RhCu2Al3 (Cmmm)

RhCu2Al3 was modelled from PtCu2Al3 (Cmmm; itself made from AlCu by substitution) by replacing Pt by Rh.

The geometry is from r2SCAN (our DFT code, 500 eV cutoff) under symmetry constraints. Values from PBEsol (our DFT code) follow a separate relaxation.

Computing times, on virtual CPUs of a shared AMD EPYC server
Method | k-points | One run
r2SCAN (our DFT code) | 10×10×11 | 70 s on 1 CPU
PBEsol (our DFT code) | 10×10×11 | 40 s on 1 CPU
SCAN (GPAW) | 10×10×11 | not given
SCAN+rVV10 (VASP) | 10×10×11 | not given
HSE06 (our DFT code) | 8×8×9 | 42 s on 6 CPUs
PBEsol+DMFT (w2dynamics) | 12×10×10 | not given
One run is the wall time to compute the 6-atom cell from scratch, at fixed geometry with those k-points, plus any analysis of its bands, orbitals and charges, which differs between methods. DMFT's k-points and times are for primitive cells, which can have fewer atoms, and one run covers its bands and all the iterations of its loop.

The plasma energy is the unscreened one, from the bands' slopes on the Fermi surface, which was sampled on a fine grid of its own, and not on the k-mesh. It is not the plasmon's energy, which is shifted by transitions between bands. Among metals that have been measured, Drude fits to optical data mostly come within 10% of such values for simple and noble metals. They are up to about 40% lower for transition metals and their compounds, and lower still for strongly correlated ones. The mean over directions is a root mean square. The resistivity is only the part that phonons cause in a perfect, ordered crystal, by the Boltzmann equation with harmonic phonons and no thermal expansion. In tests, half of 74 compounds measured 1.1 to 2 times r2SCAN's value, or 1.2 to 2.1 times PBEsol's, in part from their defects. A quarter measured more, carbides often several times as much, and a few about a third less than was computed. The mean over directions is the inverse of the mean conductivity, and is near a polycrystal's value.

Method | Formation energy (eV/atom) | Volume per atom (Å³) | Resistivity from phonons at 300 K (mean over directions), in μΩ cm | Drude plasma energy (mean over directions), in eV
r2SCAN | −0.563 | 13.03 | 8.65 | 5.54
PBEsol | −0.528 | 12.97 | 9.13 | 5.47

It has no band gap in r2SCAN. It has none in HSE06 either. With a finer grid through the Fermi surface, r2SCAN gives a Drude plasma energy (mean over directions) of 5.67 eV. Dynamical mean-field theory (PBEsol+DMFT in w2dynamics; U = 4.5 eV and J = 0.67 eV on Rh d) describes the paramagnet at 600 K. Such results depend on U and J. The paramagnet is a Fermi liquid. It has a mass enhancement of 1.0 and no large unscreened d moment.

At 0 K, r2SCAN finds no imaginary vibration in a supercell of 384 atoms.

{"space_group": "Cmmm (No. 65)", "abc_angstrom": [4.134, 12.435, 3.041], "angles": [90, 90, 90], "sites": [["Al", "4i", 0, 0.1676, 0], ["Al", "2b", 0, 0.5, 0], ["Cu", "4j", 0, 0.3336, 0.5], ["Rh", "2d", 0, 0, 0.5]]}